Relaxed structures: GeAsSe

Biaxial strain was applied to GeAsSe in the (001) plane. Positive strain is tensile. The atoms and the rest of the lattice relaxed, so that the only stress is the imposed one.

GeAsSe (Pnna), relaxed in rev-vdW-DF2 (VASP):
{"group": "Pnna", "cell": {"a": 5.143, "b": 10.283, "c": 11.716}, "sites": [["As", "8e", 0.0781, 0.5862, 0.8742], ["Ge", "4c", 0.25, 0, 0.2353], ["Ge", "4d", 0.2051, 0.25, 0.75], ["Se", "8e", 0.0749, 0.6573, 0.3936]]}

GeAsSe (Pnna), +0.75% biaxial strain in the (001) plane, relaxed in r2SCAN+D3(BJ) (VASP):
{"group": "Pnna", "cell": {"a": 5.12, "b": 10.255, "c": 11.804}, "sites": [["As", "8e", 0.0803, 0.5853, 0.8693], ["Ge", "4c", 0.25, 0, 0.2345], ["Ge", "4d", 0.2035, 0.25, 0.75], ["Se", "8e", 0.073, 0.6564, 0.3905]]}

GeAsSe (Pnna), +0.75% biaxial strain in the (001) plane, relaxed in rev-vdW-DF2 (VASP):
{"group": "Pnna", "cell": {"a": 5.181, "b": 10.355, "c": 11.608}, "sites": [["As", "8e", 0.0798, 0.5859, 0.8747], ["Ge", "4c", 0.25, 0, 0.2356], ["Ge", "4d", 0.2037, 0.25, 0.75], ["Se", "8e", 0.0763, 0.6572, 0.3942]]}

GeAsSe (Pnna), +1.5% biaxial strain in the (001) plane, relaxed in r2SCAN+D3(BJ) (VASP):
{"group": "Pnna", "cell": {"a": 5.158, "b": 10.331, "c": 11.707}, "sites": [["As", "8e", 0.082, 0.5849, 0.8695], ["Ge", "4c", 0.25, 0, 0.2346], ["Ge", "4d", 0.202, 0.25, 0.75], ["Se", "8e", 0.0745, 0.6564, 0.3909]]}

GeAsSe (Pnna), +1.5% biaxial strain in the (001) plane, relaxed in rev-vdW-DF2 (VASP):
{"group": "Pnna", "cell": {"a": 5.219, "b": 10.432, "c": 11.503}, "sites": [["As", "8e", 0.0816, 0.5856, 0.8751], ["Ge", "4c", 0.25, 0, 0.2357], ["Ge", "4d", 0.2018, 0.25, 0.75], ["Se", "8e", 0.0779, 0.6571, 0.3949]]}

GeAsSe (Pnna), +2.25% biaxial strain in the (001) plane, relaxed in r2SCAN+D3(BJ) (VASP):
{"group": "Pnna", "cell": {"a": 5.196, "b": 10.408, "c": 11.613}, "sites": [["As", "8e", 0.0837, 0.5846, 0.8699], ["Ge", "4c", 0.25, 0, 0.2349], ["Ge", "4d", 0.2006, 0.25, 0.75], ["Se", "8e", 0.0759, 0.6563, 0.3913]]}

GeAsSe (Pnna), +2.25% biaxial strain in the (001) plane, relaxed in rev-vdW-DF2 (VASP):
{"group": "Pnna", "cell": {"a": 5.258, "b": 10.509, "c": 11.395}, "sites": [["As", "8e", 0.0833, 0.5853, 0.8757], ["Ge", "4c", 0.25, 0, 0.2358], ["Ge", "4d", 0.2003, 0.25, 0.75], ["Se", "8e", 0.0793, 0.6571, 0.3955]]}

GeAsSe (Pnna), +2.25% biaxial strain in the (001) plane, other dimensions held, relaxed in r2SCAN+D3(BJ) (VASP):
{"group": "Pnna", "cell": {"a": 5.196, "b": 10.408, "c": 11.892}, "sites": [["As", "8e", 0.0831, 0.5844, 0.8667], ["Ge", "4c", 0.25, 0, 0.2339], ["Ge", "4d", 0.2003, 0.25, 0.75], ["Se", "8e", 0.0748, 0.6566, 0.3889]]}

GeAsSe (Pnna), +2.25% biaxial strain in the (001) plane, other dimensions held, relaxed in rev-vdW-DF2 (VASP):
{"group": "Pnna", "cell": {"a": 5.258, "b": 10.509, "c": 11.683}, "sites": [["As", "8e", 0.0827, 0.585, 0.8722], ["Ge", "4c", 0.25, 0, 0.2349], ["Ge", "4d", 0.2001, 0.25, 0.75], ["Se", "8e", 0.0777, 0.6572, 0.3929]]}
